Relaxed structures: InGa2AsSb2

One point defect at a time was put into InGa2AsSb2: In-on-Ga antisite (site 3 of 4); Ga-on-In antisite (site 1 of 2). The perfect cell has 36 atoms. Its lattice was held, and the atoms relaxed.

A neutral In-on-Ga antisite (site 3 of 4) in InGa2AsSb2 (Cm), 36-atom cell, relaxed in PBEsol (VASP):
36
Lattice="-7.1679 -6.4725 0 -7.1679 6.4725 0 5.1824 0 -11.0222" pbc="T T T"
Ga 5.051 0 -10.958
Ga -2.143 -2.168 -10.941
Ga -2.143 2.168 -10.941
As -4.548 -2.158 -10.42
As 2.647 0 -10.425
As -4.548 2.158 -10.42
Ga -5.161 -4.321 -9.286
Ga -5.168 0 -9.29
Ga -5.161 4.321 -9.286
Sb -0.605 -2.15 -8.746
Sb -7.762 0 -8.736
Sb -0.605 2.15 -8.746
Ga -8.349 -2.173 -7.315
Ga -1.224 0 -7.298
Ga -8.349 2.173 -7.315
Sb -3.812 -4.331 -7.049
Sb -3.855 0 -7.037
Sb -3.812 4.331 -7.049
In -4.699 -2.183 -5.565
In 2.414 0 -5.571
In -4.699 2.183 -5.565
As -7.267 -2.269 -5.102
As -0.151 0 -5.062
As -7.267 2.269 -5.102
Ga -0.629 -2.123 -3.798
In -7.789 0 -3.798
Ga -0.629 2.123 -3.798
Sb -3.194 -2.16 -3.241
Sb -10.492 0 -3.211
Sb -3.194 2.16 -3.241
In -3.845 0 -1.65
In -11.066 -2.181 -1.635
In -11.066 2.181 -1.635
Sb -6.684 -4.307 -1.355
Sb -6.684 4.307 -1.355
Sb -6.615 0 -1.254

A neutral Ga-on-In antisite (site 1 of 2) in InGa2AsSb2 (Cm), 36-atom cell, relaxed in PBEsol (VASP):
36
Lattice="-7.1679 -6.4725 0 -7.1679 6.4725 0 5.1824 0 -11.0222" pbc="T T T"
Ga -2.136 -2.158 -10.963
Ga 5.031 0 -10.963
Ga -2.133 2.158 -10.964
As -4.546 -2.155 -10.43
As 2.622 -0.003 -10.43
As -4.556 2.157 -10.428
Ga -5.155 -4.315 -9.278
Ga -5.177 0.003 -9.264
Ga -5.177 4.312 -9.264
Sb -0.629 -2.144 -8.729
Sb -7.797 -0.013 -8.729
Sb -0.609 2.157 -8.73
Ga -8.407 -2.172 -7.268
Ga -1.239 0.015 -7.268
Ga -8.327 2.157 -7.277
Sb -3.81 -4.315 -7.028
Sb -3.892 0.085 -6.97
Sb -3.892 4.23 -6.97
Ga -4.718 2.158 -5.565
In -4.722 -2.15 -5.549
In 2.446 -0.007 -5.549
As -7.151 2.157 -5.075
As -7.297 -2.161 -5.044
As -0.129 0.004 -5.044
Ga -7.751 0.016 -3.81
Ga -0.673 2.157 -3.809
Ga -7.751 4.299 -3.81
Sb -3.16 -2.175 -3.253
Sb -10.328 0.017 -3.253
Sb -3.271 2.157 -3.349
In -11.023 -2.162 -1.688
In -3.855 0.004 -1.688
In -11.059 2.157 -1.661
Sb -6.694 -4.315 -1.374
Sb -6.651 -0.003 -1.361
Sb -6.651 4.318 -1.361
